Crystal record: La2AgCu (Amm2)

La2AgCu was built from La2PdCu (Amm2) by replacing Pd by Ag.

Method
The geometry is from r2SCAN (our DFT code, 500 eV cutoff) under symmetry constraints. Values from the hybrid HSE06 (our DFT code), PBEsol (our DFT code) and the machine-learned potential MACE-MPA-0 follow a separate relaxation.

Computing times, on virtual CPUs of a shared AMD EPYC server
Method | k-points | One run
r2SCAN (our DFT code) | 8×10×10 | 86 s on 1 CPU
PBEsol (our DFT code) | 8×10×10 | 56 s on 1 CPU
r2SCAN+rVV10 (our DFT code) | 8×10×10 | 56 s on 1 CPU
MS1 (VASP) | 8×10×10 | not given
HSE06 (our DFT code) | 7×8×8 | 60 s on 6 CPUs
MACE-MPA-0 | n/a | under 1 s on 1 CPU
One run is the wall time to compute the 4-atom cell from scratch, at fixed geometry with those k-points, plus any analysis of its bands, orbitals and charges, which differs between methods.

The Fermi velocity is from interpolated bands, which at times puts it 10 to 20% too low. HSE06 tends to make a metal's bands too wide and its moments too large, so a GGA is often nearer to measurement. The density of states is a broadened average over interpolated bands, and can be 20% or more from the value at the Fermi level itself.

Structure
The crystal is orthorhombic (Amm2). Its primitive cell in extended XYZ format, in Å:
4
Lattice="4.7785 0 0 0 2.044 5.5202 0 -2.044 5.5202" pbc="T T T"
Cu 2.389 0 4.774
Ag 0 0 3.26
La 0 0 0.055
La 2.389 0 7.972

Properties
Property | r2SCAN | HSE06 | PBEsol | MACE-MPA-0
Formation energy (eV/atom) | −0.184 | −0.201 | −0.154 | −0.197
Volume per atom (Å³) | 26.96 | 27.59 | 25.56 | 27.14
Bulk modulus (GPa) | n/a | 47 | 53 | 43
Density of states at E_F (states/eV per atom) | 0.88 | 0.69 | 0.95 | n/a
Shear modulus (GPa) | n/a | 13 | 12 | 11
Debye temperature from elasticity (K) | n/a | 151 | 147 | 142
Highest phonon at Γ (cm⁻¹) | 127 | 129 | 143 | 114
Mean Fermi velocity (10⁵ m/s) | 3.0 | 3.1 | 2.7 | n/a

It has no band gap in r2SCAN, and the states at the Fermi level are mainly La d. It has none in HSE06 either.

Stability
At 0 K, r2SCAN finds no imaginary vibration at the zone centre.